Crystal record: Au4InSnSb2 (I4/mmm)

The starting structure is a calculated one from the Alexandria database (agm004820331).

How was it computed?
The geometry is from r2SCAN (our DFT code, 500 eV cutoff) under symmetry constraints. Values from PBEsol (our DFT code) and the machine-learned potential MACE-MPA-0 follow a separate relaxation.

Computing times, on virtual CPUs of a shared AMD EPYC server
Method | k-points | One run
r2SCAN (our DFT code) | 7×7×7 | 55 s on 1 CPU
r2SCAN (VASP) | 7×7×7 | not given
PBEsol (our DFT code) | 7×7×7 | 48 s on 1 CPU
r2SCAN (our DFT code, second run) | 7×7×7 | 53 s on 2 CPUs
MS-B86bl (VASP) | 7×7×7 | not given
HSE06 (our DFT code) | 7×7×7 | 46 s on 12 CPUs
MACE-MPA-0 | n/a | under 1 s on 1 CPU
One run is the wall time to compute the 8-atom cell from scratch, at fixed geometry with those k-points, plus any analysis of its bands, orbitals and charges, which differs between methods.

The density of states is a broadened average over interpolated bands, and can be 20% or more from the value at the Fermi level itself.

Where are the atoms?
data_Au4InSnSb2
_symmetry_space_group_name_H-M 'I4/mmm'
_symmetry_Int_Tables_number 139
_cell_length_a 5.669
_cell_length_b 5.669
_cell_length_c 11.49
_cell_angle_alpha 90
_cell_angle_beta 90
_cell_angle_gamma 90
loop_
_atom_site_label
_atom_site_fract_x
_atom_site_fract_y
_atom_site_fract_z
In1 0 0 0
Sn1 0 0 0.5
Sb1 0 0.5 0.25
Au1 0 0.5 0
Au2 0 0 0.249

What is known of its stability?
At 0 K, PBEsol finds almost no stiffness against one strain.

What does the calculation predict?
Property | r2SCAN | PBEsol | MACE-MPA-0
Formation energy (eV/atom) | −0.088 | −0.095 | −0.114
Volume per atom (Å³) | 23.08 | 22.51 | 23.97
Bulk modulus (GPa) | n/a | n/a | 64
Density of states at E_F (states/eV per atom) | 0.48 | 0.50 | n/a

It has no band gap in r2SCAN. It has none in HSE06 either. With 10×10×10 k-points in place of 7×7×7, r2SCAN gives a density of states at E_F of 0.41 states/eV per atom.